Computed properties of Bi6Sb3AsSe4 (P1)

Bi6Sb3AsSe4 was built from Bi3Sb2Te2 (C2/m) by replacing Te by Se, then replacing 25% of the Sb by As in an ordered pattern.

The geometry is from PBEsol (VASP, 450 eV cutoff). Values from the machine-learned potential PET-MAD-S 1.6 and r2SCAN (VASP) follow a separate relaxation.

Computing times, on virtual CPUs of a shared Intel Xeon server
Method | k-points | One run
PBEsol (VASP) | 5×5×5 | 4.1 min on 8 CPUs
r2SCAN (VASP) | 5×5×5 | 4.3 min on 16 CPUs
PET-MAD-S 1.6 | n/a | under 1 s on 1 CPU
One run is the wall time to compute the 14-atom cell from scratch, at fixed geometry with those k-points, plus any analysis of its bands, orbitals and charges, which differs between methods.

The density of states is a broadened average over interpolated bands, and can be 20% or more from the value at the Fermi level itself. The k-mesh alone can make changes of about 3% in the density of states, so its trend here is hardly resolved.

Property | PBEsol | PET-MAD-S 1.6 | r2SCAN
Formation energy (eV/atom) | −0.091 | −0.136 | n/a
Volume per atom (Å³) | 30.32 | 31.80 | 31.66
Bulk modulus (GPa) | n/a | 32 | n/a
Density of states within 0.4 eV of E_F (states/eV per atom) | 0.33 | n/a | 0.30

It has no band gap in PBEsol, and the states at the Fermi level are mainly Bi p and Se p.

At 0 K, PET-MAD-S 1.6 finds no imaginary vibration at the zone centre. Its PBEsol energy of mixing from Bi3Sb2Se2 and Bi3As2Se2 in the C2/m structure is +3 meV/atom.

The crystal is triclinic (P1). Its primitive cell in fractional coordinates:
a, b, c = 7.573, 8.404, 8.417 Å; α, β, γ = 61.28°, 97.63°, 114.93°
As 0.186 0.276 0.1804
Sb 0.1752 0.7697 0.6831
Sb 0.8219 0.7328 0.825
Sb 0.8433 0.2321 0.3076
Se 0.7184 0.6718 0.3117
Se 0.7102 0.1634 0.81
Se 0.28 0.3273 0.686
Se 0.2772 0.8283 0.1919
Bi 0.0034 0.0113 0.0047
Bi 0.9951 0.4944 0.5029
Bi 0.5774 0.2944 0.01
Bi 0.5816 0.8011 0.508
Bi 0.4131 0.6912 0.0017
Bi 0.4172 0.2062 0.477